Relaxed structures: Ba2ZnO3

In Ba2ZnO3, one Ba atom in 8 (site 2 of 2) was replaced by Na or Sc. All runs used one cell of 24 atoms, in which the atoms and the lattice relaxed.

Na substituting for Ba (site 2 of 2) in Ba2ZnO3 (C2/c), 1 in 8, spin-polarized, relaxed in r2SCAN:
24
Lattice="-5.7507 0.02 -0.0198 -2.8948 5.6693 -0.006 0.7444 -0.0112 -12.556" pbc="T T T"
O -6.533 4.575 -12.148
Ba -3.586 4.442 -11.713
O -3.294 1.949 -10.882
Ba -0.691 2.282 -10.709
Zn -3.553 0.051 -10.585
O -5.195 4.633 -9.462
O -5.154 0.022 -9.433
Zn -1.045 0.014 -8.359
Ba -3.925 2.316 -8.226
O -1.296 1.921 -7.972
Ba -6.805 4.488 -7.237
O -3.855 4.55 -6.75
O -4 1.099 -5.834
Ba -1.125 1.173 -5.342
O -6.594 3.749 -4.611
Ba -3.99 3.324 -4.281
Zn -6.862 5.647 -4.203
O -2.816 5.631 -3.275
O -2.767 1.047 -3.076
Zn -1.44 0.042 -2.033
Ba -7.199 3.396 -1.853
O -4.562 3.793 -1.687
Na -4.464 1.191 -0.843
O -1.166 1.134 -0.463

Na substituting for Ba (site 2 of 2) in Ba2ZnO3 (C2/c), 1 in 8, spin-polarized, relaxed in PBEsol (doubtful):
24
Lattice="-5.6977 0.012 -0.0182 -2.8604 5.62 -0.0035 0.7408 -0.0137 -12.4578" pbc="T T T"
O -6.456 4.515 -12.055
Ba -3.545 4.405 -11.623
O -3.248 1.943 -10.786
Ba -0.671 2.262 -10.622
Zn -3.512 0.048 -10.504
O -5.104 0.04 -9.356
O -5.135 4.568 -9.381
Zn -1.042 0.018 -8.283
Ba -3.887 2.293 -8.157
O -1.289 1.917 -7.901
Ba -6.738 4.442 -7.173
O -3.809 4.504 -6.68
O -3.975 1.085 -5.812
Ba -1.109 1.157 -5.294
O -6.518 3.69 -4.581
Ba -3.944 3.286 -4.246
Zn -6.782 5.588 -4.176
O -2.783 5.54 -3.25
O -2.737 1.059 -3.068
Zn -1.435 0.037 -2.011
Ba -7.126 3.349 -1.841
O -4.538 3.74 -1.667
Na -4.408 1.185 -0.849
O -1.158 1.128 -0.436

Na substituting for Ba (site 2 of 2) in Ba2ZnO3 (C2/c), 1 in 8, spin-polarized, relaxed in r2SCAN+rVV10:
24
Lattice="-5.7035 0.0214 -0.0157 -2.8725 5.6424 0 0.7471 -0.0201 -12.5226" pbc="T T T"
O -6.451 4.556 -12.121
Ba -3.553 4.414 -11.672
O -3.267 1.939 -10.846
Ba -0.672 2.268 -10.677
Zn -3.514 0.046 -10.559
O -5.151 4.59 -9.427
O -7.981 5.643 -9.41
Zn -1.036 0.006 -8.333
Ba -3.896 2.299 -8.202
O -1.272 1.907 -7.949
Ba -6.747 4.461 -7.209
O -3.826 4.521 -6.716
O -3.962 1.095 -5.819
Ba -1.115 1.166 -5.325
O -6.55 3.726 -4.59
Ba -3.95 3.306 -4.267
Zn -6.803 5.618 -4.184
O -2.789 5.626 -3.247
O -2.75 1.046 -3.052
Zn -1.431 0.035 -2.017
Ba -7.147 3.378 -1.843
O -4.506 3.758 -1.677
Na -4.411 1.193 -0.865
O -1.167 1.129 -0.452

Sc substituting for Ba (site 2 of 2) in Ba2ZnO3 (C2/c), 1 in 8, relaxed in r2SCAN:
24
Lattice="-5.7598 0.0553 -0.0744 -2.9353 5.6586 0.0654 0.6288 -0.2275 -12.5606" pbc="T T T"
O -6.644 4.712 -12.306
Ba -3.603 4.364 -11.636
O -3.209 1.744 -11.456
Ba -0.728 2.212 -10.652
Zn -3.566 -0.043 -10.614
O -5.2 0.187 -9.585
O -5.277 4.461 -9.509
Zn -1.093 -0.105 -8.44
O -1.422 1.824 -8.102
Ba -4.047 2.22 -8.114
Ba -6.938 4.407 -7.176
O -3.971 4.457 -6.738
O -3.974 1.008 -5.749
Ba -1.233 1.091 -5.467
O -6.776 3.637 -4.485
Ba -4.158 3.199 -4.26
Zn -7.082 5.554 -4.072
O -3.197 5.462 -3.408
O -3.297 0.658 -2.416
Zn -4.449 5.572 -1.979
Ba -7.254 3.426 -1.83
O -4.509 3.383 -1.468
Sc -4.458 1.313 -0.766
O -0.709 1.094 -0.609

Sc substituting for Ba (site 2 of 2) in Ba2ZnO3 (C2/c), 1 in 8, relaxed in PBEsol:
24
Lattice="-5.7261 0.0484 -0.0682 -2.9121 5.6096 0.0737 0.6368 -0.2386 -12.4473" pbc="T T T"
O -6.597 4.656 -12.193
Ba -3.565 4.324 -11.528
O -3.158 1.736 -11.34
Zn -3.525 -0.054 -10.508
Ba -0.711 2.187 -10.544
O -5.163 0.173 -9.486
O -5.233 4.369 -9.407
Zn -1.092 -0.117 -8.354
O -1.418 1.815 -8.015
Ba -4.01 2.191 -8.038
Ba -6.89 4.347 -7.098
O -3.922 4.393 -6.647
O -3.962 0.989 -5.733
Ba -1.222 1.054 -5.406
O -6.703 3.568 -4.452
Ba -4.129 3.141 -4.196
Zn -7.009 5.488 -4.04
O -3.155 5.371 -3.377
O -3.277 0.701 -2.405
Zn -4.419 5.529 -1.961
Ba -7.206 3.398 -1.807
O -4.508 3.363 -1.434
Sc -4.433 1.309 -0.747
O -0.709 1.1 -0.587

Sc substituting for Ba (site 2 of 2) in Ba2ZnO3 (C2/c), 1 in 8, relaxed in r2SCAN+rVV10:
24
Lattice="-5.7162 0.06 -0.0686 -2.9183 5.6326 0.0747 0.6359 -0.2424 -12.4898" pbc="T T T"
O -6.563 4.694 -12.243
Ba -3.571 4.331 -11.544
O -3.201 1.736 -11.371
Ba -0.701 2.177 -10.607
Zn -3.52 -0.057 -10.547
O -5.151 0.143 -9.521
O -5.235 4.407 -9.439
Zn -1.086 -0.119 -8.381
O -1.389 1.804 -8.06
Ba -4.014 2.193 -8.074
Ba -6.886 4.374 -7.128
O -3.949 4.422 -6.675
O -3.936 1.006 -5.721
Ba -1.215 1.087 -5.427
O -6.725 3.624 -4.441
Ba -4.117 3.183 -4.238
Zn -7.018 5.537 -4.036
O -3.16 5.446 -3.357
O -3.25 0.713 -2.422
Zn -4.429 5.517 -1.942
Ba -7.228 3.396 -1.823
O -4.492 3.394 -1.454
Sc -4.43 1.308 -0.76
O -0.718 1.087 -0.592
